Relaxed structures: HfTa2Nb4N7

Biaxial strain was applied to HfTa2Nb4N7 in the (001) plane. Positive strain is tensile. Indices refer to the conventional cell of the ordered crystal (Cm). The atoms and the rest of the lattice relaxed, so that the only stress is the imposed one.

HfTa2Nb4N7 (Cm), relaxed in r2SCAN (VASP):
{"group": "Cm", "cell": {"a": 10.396, "b": 3.11, "c": 9.624, "beta": 95.78}, "sites": [["Hf", "2a", 0.2908, 0.5, 0.6354], ["N", "2a", 0.0622, 0.5, 0.2643], ["N", "2a", 0.1476, 0, 0.5851], ["N", "2a", 0.2302, 0.5, 0.8467], ["N", "2a", 0.2863, 0, 0.1408], ["N", "2a", 0.3525, 0.5, 0.4282], ["N", "2a", 0.4322, 0, 0.7168], ["N", "2a", 0.49, 0.5, 0.0181], ["Nb", "2a", 0.0122, 0.5, 0.4916], ["Nb", "2a", 0.0755, 0, 0.806], ["Nb", "2a", 0.1409, 0.5, 0.0482], ["Nb", "2a", 0.1946, 0, 0.3588], ["Ta", "2a", 0.3635, 0, 0.929], ["Ta", "2a", 0.4216, 0.5, 0.231]]}

HfTa2Nb4N7 (Cm), -0.5% biaxial strain in the (001) plane, relaxed in PBE (VASP):
{"group": "Cm", "cell": {"a": 10.315, "b": 3.088, "c": 9.625, "beta": 95.38}, "sites": [["Hf", "2a", 0.2892, 0.5, 0.6373], ["N", "2a", 0.0671, 0.5, 0.2669], ["N", "2a", 0.1423, 0, 0.5819], ["N", "2a", 0.2248, 0.5, 0.8474], ["N", "2a", 0.2848, 0, 0.142], ["N", "2a", 0.3538, 0.5, 0.4301], ["N", "2a", 0.4335, 0, 0.7145], ["N", "2a", 0.4941, 0.5, 0.0177], ["Nb", "2a", 0.0093, 0.5, 0.4897], ["Nb", "2a", 0.0722, 0, 0.8035], ["Nb", "2a", 0.1439, 0.5, 0.0515], ["Nb", "2a", 0.2012, 0, 0.3592], ["Ta", "2a", 0.362, 0, 0.9292], ["Ta", "2a", 0.4218, 0.5, 0.2291]]}

HfTa2Nb4N7 (Cm), +0.5% biaxial strain in the (001) plane, relaxed in PBE (VASP):
{"group": "Cm", "cell": {"a": 10.419, "b": 3.119, "c": 9.547, "beta": 96.0}, "sites": [["Hf", "2a", 0.2888, 0.5, 0.6369], ["N", "2a", 0.0669, 0.5, 0.2675], ["N", "2a", 0.1428, 0, 0.5815], ["N", "2a", 0.2258, 0.5, 0.8486], ["N", "2a", 0.285, 0, 0.1421], ["N", "2a", 0.3531, 0.5, 0.4289], ["N", "2a", 0.4331, 0, 0.7159], ["N", "2a", 0.4937, 0.5, 0.0157], ["Nb", "2a", 0.0087, 0.5, 0.4905], ["Nb", "2a", 0.0739, 0, 0.8031], ["Nb", "2a", 0.1428, 0.5, 0.0519], ["Nb", "2a", 0.2005, 0, 0.3586], ["Ta", "2a", 0.3616, 0, 0.9302], ["Ta", "2a", 0.4233, 0.5, 0.2287]]}

HfTa2Nb4N7 (Cm), +1% biaxial strain in the (001) plane, relaxed in PBE (VASP):
{"group": "Cm", "cell": {"a": 10.471, "b": 3.135, "c": 9.511, "beta": 96.31}, "sites": [["Hf", "2a", 0.2885, 0.5, 0.6368], ["N", "2a", 0.0669, 0.5, 0.2678], ["N", "2a", 0.143, 0, 0.5811], ["N", "2a", 0.2262, 0.5, 0.8492], ["N", "2a", 0.2854, 0, 0.1419], ["N", "2a", 0.3527, 0.5, 0.4286], ["N", "2a", 0.4329, 0, 0.7164], ["N", "2a", 0.4934, 0.5, 0.0147], ["Nb", "2a", 0.0082, 0.5, 0.4909], ["Nb", "2a", 0.0745, 0, 0.8029], ["Nb", "2a", 0.1422, 0.5, 0.052], ["Nb", "2a", 0.2004, 0, 0.3582], ["Ta", "2a", 0.3615, 0, 0.9305], ["Ta", "2a", 0.4242, 0.5, 0.2289]]}

HfTa2Nb4N7 (Cm), +1% biaxial strain in the (001) plane, relaxed in r2SCAN (VASP):
{"group": "Cm", "cell": {"a": 10.501, "b": 3.14, "c": 9.547, "beta": 96.38}, "sites": [["Hf", "2a", 0.2897, 0.5, 0.6348], ["N", "2a", 0.0628, 0.5, 0.2642], ["N", "2a", 0.1481, 0, 0.5845], ["N", "2a", 0.2312, 0.5, 0.8481], ["N", "2a", 0.2875, 0, 0.1401], ["N", "2a", 0.3515, 0.5, 0.4276], ["N", "2a", 0.4314, 0, 0.7184], ["N", "2a", 0.4888, 0.5, 0.0156], ["Nb", "2a", 0.0108, 0.5, 0.4923], ["Nb", "2a", 0.0774, 0, 0.8059], ["Nb", "2a", 0.1393, 0.5, 0.0483], ["Nb", "2a", 0.1945, 0, 0.3578], ["Ta", "2a", 0.3626, 0, 0.9299], ["Ta", "2a", 0.4244, 0.5, 0.2325]]}

HfTa2Nb4N7 (Cm), +1% biaxial strain in the (001) plane, other dimensions held, relaxed in PBE (VASP):
{"group": "Cm", "cell": {"a": 10.471, "b": 3.135, "c": 9.586, "beta": 95.75}, "sites": [["Hf", "2a", 0.2891, 0.5, 0.6367], ["N", "2a", 0.0661, 0.5, 0.2676], ["N", "2a", 0.1436, 0, 0.5816], ["N", "2a", 0.2263, 0.5, 0.8487], ["N", "2a", 0.2848, 0, 0.1418], ["N", "2a", 0.3532, 0.5, 0.4285], ["N", "2a", 0.4333, 0, 0.7164], ["N", "2a", 0.4933, 0.5, 0.0155], ["Nb", "2a", 0.0096, 0.5, 0.491], ["Nb", "2a", 0.0743, 0, 0.8035], ["Nb", "2a", 0.1422, 0.5, 0.0513], ["Nb", "2a", 0.1995, 0, 0.3584], ["Ta", "2a", 0.3617, 0, 0.9302], ["Ta", "2a", 0.423, 0.5, 0.2287]]}
